Crystal record: CsLiH2O2 (Pm)

CsLiH2O2 was built from NaLiH2O2 (Pm; itself made from NaOH by substitution) by replacing Na by Rb, then replacing Rb by Cs.

Method
PBEsol: plane-wave DFT (VASP), gave the structure
PBE0@PBE: hybrid DFT (GPAW), at the PBEsol geometry
MACE-MPA-0: machine-learned potential, relaxed for itself
r2SCAN+D3(BJ): meta-GGA DFT (VASP), at the PBEsol geometry

Computing times, on virtual CPUs of a shared server
Method | k-points | One run
PBEsol (VASP) | 7×8×5 | not given
r2SCAN+D3(BJ) (VASP) | 7×8×5 | not given
PBE0@PBE (GPAW) | 4×4×3 | 1.7 min on 2 CPUs
MACE-MPA-0 | n/a | under 1 s on 1 CPU
One run is the wall time to compute the 6-atom cell from scratch, at fixed geometry with those k-points, plus any analysis of its bands, orbitals and charges, which differs between methods.

A machine-learned potential finds that this structure, once disturbed, distorts and gains at least 19 meV per atom.

Properties
Property | Method and value
Band gap (eV) | PBEsol gives 3.01, PBE0@PBE gives 5.51, r2SCAN+D3(BJ) gives 3.52
Formation energy (eV/atom) | PBEsol gives −1.406, MACE-MPA-0 gives −1.456
Volume per atom (Å³) | PBEsol gives 15.14, MACE-MPA-0 gives 16.65
Harmonic-mean electron mass (m_e) | PBEsol gives 0.505
Harmonic-mean hole mass (m_e) | PBEsol gives 1.45
Highest TO phonon at Γ (cm⁻¹) | PBEsol gives 3754, MACE-MPA-0 gives 3728

In PBEsol the gap is direct; the valence edge is mainly O p.

Stability
At 0 K, PBEsol finds it unstable, with imaginary vibration at the zone centre (down to 453i cm⁻¹).

Structure
The crystal is monoclinic (Pm). Its primitive cell in POSCAR format:
CsLiH2O2
1.0
-2.2475 0 -4.2113
0 3.6967 0
6.6539 0 1.5329
H Li O Cs
2 1 2 1
Direct
0.865 0 0.4462
0.0081 0.5 0.5819
0.5243 0.5 0.1195
0.1959 0.5 0.7704
0.6631 0 0.2572
0.7436 0 0.8248